Relaxed structures: Cu2Al5

Biaxial strain was applied to Cu2Al5 in the (0001) plane. Positive strain is tensile. Indices refer to the conventional cell of the ordered crystal (R-3m). On the cubic axes of the simpler crystal in which Al and Cu aren't told apart, (0001) is of the type {111}. The atoms and the rest of the lattice relaxed, so that the only stress is the imposed one.

Cu2Al5 (R-3m), relaxed in r2SCAN (VASP):
{"group": "R-3m", "cell": {"a": 2.777, "c": 45.411}, "sites": [["Al", "3a", 0, 0, 0], ["Al", "6c", 0, 0, 0.1409], ["Al", "6c", 0, 0, 0.4228], ["Cu", "6c", 0, 0, 0.2884]]}

Cu2Al5 (R-3m), relaxed in PBEsol (VASP):
{"group": "R-3m", "cell": {"a": 2.791, "c": 45.347}, "sites": [["Al", "3a", 0, 0, 0], ["Al", "6c", 0, 0, 0.1407], ["Al", "6c", 0, 0, 0.4222], ["Cu", "6c", 0, 0, 0.2887]]}

Cu2Al5 (R-3m), -1.6% biaxial strain in the (0001) plane, relaxed in r2SCAN (VASP):
{"group": "R-3m", "cell": {"a": 2.733, "c": 45.835}, "sites": [["Al", "3a", 0, 0, 0], ["Al", "6c", 0, 0, 0.1409], ["Al", "6c", 0, 0, 0.4229], ["Cu", "6c", 0, 0, 0.2884]]}

Cu2Al5 (R-3m), -1.6% biaxial strain in the (0001) plane, relaxed in PBEsol (VASP):
{"group": "R-3m", "cell": {"a": 2.747, "c": 45.811}, "sites": [["Al", "3a", 0, 0, 0], ["Al", "6c", 0, 0, 0.1407], ["Al", "6c", 0, 0, 0.4223], ["Cu", "6c", 0, 0, 0.2887]]}

Cu2Al5 (R-3m), -0.8% biaxial strain in the (0001) plane, relaxed in r2SCAN (VASP):
{"group": "R-3m", "cell": {"a": 2.755, "c": 45.628}, "sites": [["Al", "3a", 0, 0, 0], ["Al", "6c", 0, 0, 0.1409], ["Al", "6c", 0, 0, 0.4228], ["Cu", "6c", 0, 0, 0.2884]]}

Cu2Al5 (R-3m), -0.8% biaxial strain in the (0001) plane, relaxed in PBEsol (VASP):
{"group": "R-3m", "cell": {"a": 2.769, "c": 45.581}, "sites": [["Al", "3a", 0, 0, 0], ["Al", "6c", 0, 0, 0.1407], ["Al", "6c", 0, 0, 0.4223], ["Cu", "6c", 0, 0, 0.2887]]}

Cu2Al5 (R-3m), +0.8% biaxial strain in the (0001) plane, relaxed in r2SCAN (VASP):
{"group": "R-3m", "cell": {"a": 2.799, "c": 45.201}, "sites": [["Al", "3a", 0, 0, 0], ["Al", "6c", 0, 0, 0.1409], ["Al", "6c", 0, 0, 0.4228], ["Cu", "6c", 0, 0, 0.2884]]}

Cu2Al5 (R-3m), +0.8% biaxial strain in the (0001) plane, relaxed in PBEsol (VASP):
{"group": "R-3m", "cell": {"a": 2.814, "c": 45.107}, "sites": [["Al", "3a", 0, 0, 0], ["Al", "6c", 0, 0, 0.1407], ["Al", "6c", 0, 0, 0.4222], ["Cu", "6c", 0, 0, 0.2887]]}

Cu2Al5 (R-3m), +1.6% biaxial strain in the (0001) plane, relaxed in r2SCAN (VASP):
{"group": "R-3m", "cell": {"a": 2.822, "c": 44.959}, "sites": [["Al", "3a", 0, 0, 0], ["Al", "6c", 0, 0, 0.1409], ["Al", "6c", 0, 0, 0.4227], ["Cu", "6c", 0, 0, 0.2884]]}

Cu2Al5 (R-3m), +1.6% biaxial strain in the (0001) plane, relaxed in PBEsol (VASP):
{"group": "R-3m", "cell": {"a": 2.836, "c": 44.847}, "sites": [["Al", "3a", 0, 0, 0], ["Al", "6c", 0, 0, 0.1407], ["Al", "6c", 0, 0, 0.4222], ["Cu", "6c", 0, 0, 0.2887]]}

Cu2Al5 (R-3m), +1.6% biaxial strain in the (0001) plane, other dimensions held, relaxed in r2SCAN (VASP):
{"group": "R-3m", "cell": {"a": 2.822, "c": 45.408}, "sites": [["Al", "3a", 0, 0, 0], ["Al", "6c", 0, 0, 0.1409], ["Al", "6c", 0, 0, 0.4226], ["Cu", "6c", 0, 0, 0.2885]]}

Cu2Al5 (R-3m), +1.6% biaxial strain in the (0001) plane, other dimensions held, relaxed in PBEsol (VASP):
{"group": "R-3m", "cell": {"a": 2.836, "c": 45.348}, "sites": [["Al", "3a", 0, 0, 0], ["Al", "6c", 0, 0, 0.1406], ["Al", "6c", 0, 0, 0.422], ["Cu", "6c", 0, 0, 0.2888]]}
